Monoclinic Hf4ZrS8Te2 from first principles

The starting structure is that of HfS2 (P-3m1), with 1/5 of the S replaced by Te and 1/5 of the Hf replaced by Zr in one ordered arrangement.

Method
Structure relaxed by HSE06+D3 in the program VASP. Also run on that structure: r2SCAN (our DFT code). Relaxed separately: r2SCAN+D3(BJ) (our DFT code) and rVV10 (our DFT code).

Computing times, on virtual CPUs of a shared AMD EPYC server
Method | k-points | One run
HSE06+D3 (VASP) | 3×2×3 | not given
rVV10 (our DFT code) | 9×4×9 | 2.3 min on 4 CPUs
r2SCAN+D3(BJ) (our DFT code) | 9×4×9 | 3.1 min on 8 CPUs
r2SCAN (our DFT code) | 9×4×9 | 83 s on 4 CPUs
One run is the wall time to compute the 15-atom cell from scratch, at fixed geometry with those k-points, plus any analysis of its bands, orbitals and charges, which differs between methods. Semilocal runs correct the energies, forces and stresses of HSE06+D3 (VASP) for a coarse k-mesh, and a single run's time leaves them out.

Spin-orbit coupling is left out of the properties listed below, though the crystal holds Te. The formation energy's elemental references include the S8 molecule. HSE06+D3 (VASP): In tests on layered crystals, this functional mostly had a layer's own lattice within 1%, but put the layers 2 to 3% too far apart. The HSE06+D3 k-mesh is coarse, which can put its gap about 0.1 eV off. The density of states is a broadened average over interpolated bands, and can be 20% or more from the value at the Fermi level itself.

Structure
The crystal is monoclinic (C2/m). Its primitive cell in POSCAR format:
Hf4ZrS8Te2
1.0
0 3.6981 0
-1.9417 0 9.1666
11.1691 -1.849 0.0989
S Zr Te Hf
8 1 2 4
Direct
0.1122 0.487 0.2245
0.6864 0.9078 0.3729
0.5159 0.6945 0.0318
0.0861 0.1053 0.1722
0.9139 0.8947 0.8278
0.4841 0.3055 0.9682
0.3136 0.0922 0.6271
0.8878 0.513 0.7755
0 0.5 0
0.7261 0.3277 0.4523
0.2739 0.6723 0.5477
0.8021 0.9095 0.6041
0.1979 0.0905 0.3959
0.5958 0.2962 0.1916
0.4042 0.7038 0.8084

Properties
Method | Band gap (eV) | Formation energy (eV/atom) | Volume per atom (Å³) | Density of states within 0.4 eV of E_F (states/eV per atom)
HSE06+D3 | 0.48 | n/a | 25.29 | n/a
r2SCAN+D3(BJ) | 0.13 | −1.686 | 24.92 | n/a
r2SCAN | 0.14 | n/a | n/a | n/a
rVV10 | 0.00 | −1.489 | 25.18 | 0.21

In HSE06+D3 the valence edge is mainly Te p.